Relaxed structures: InGa2As2Sb

One point defect at a time was put into InGa2As2Sb: In-on-As antisite (next to 1 Ga and 3 In); Sb-on-In antisite. The perfect cell has 24 atoms. Its lattice was held, and the atoms relaxed.

A neutral In-on-As antisite (next to 1 Ga and 3 In) in InGa2As2Sb (P3m1), 24-atom cell, relaxed in PBEsol (VASP):
{"group": "P3m1", "cell": {"a": 8.432, "c": 10.34}, "sites": [["As", "1b", "1/3", "2/3", 0.0863], ["As", "3d", 0.3361, 0.1681, 0.0693], ["As", "3d", 0.5012, 0.0024, 0.4224], ["Ga", "1a", 0, 0, 0.6849], ["Ga", "1c", "2/3", "1/3", 0.9982], ["Ga", "3d", 0.1698, 0.3397, 0.0089], ["Ga", "3d", 0.5003, 0.0006, 0.6581], ["In", "1a", 0, 0, 0.4416], ["In", "1b", "1/3", "2/3", 0.3394], ["In", "3d", 0.3372, 0.1686, 0.322], ["Sb", "1c", "2/3", "1/3", 0.7448], ["Sb", "3d", 0.1698, 0.3397, 0.7543]]}

A neutral Sb-on-In antisite in InGa2As2Sb (P3m1), 24-atom cell, relaxed in PBEsol (VASP):
{"group": "P3m1", "cell": {"a": 8.432, "c": 10.34}, "sites": [["As", "1a", 0, 0, 0.062], ["As", "1c", "2/3", "1/3", 0.422], ["As", "3d", 0.0001, 0.5001, 0.0761], ["As", "3d", 0.1726, 0.3451, 0.4291], ["Ga", "1b", "1/3", "2/3", 0.008], ["Ga", "1c", "2/3", "1/3", 0.6568], ["Ga", "3d", 0.167, 0.334, 0.6654], ["Ga", "3d", 0.3366, 0.1683, 0.0048], ["In", "3d", 0.5014, 0.0028, 0.3298], ["Sb", "1a", 0, 0, 0.3325], ["Sb", "1b", "1/3", "2/3", 0.7538], ["Sb", "3d", 0.3362, 0.1681, 0.7497]]}
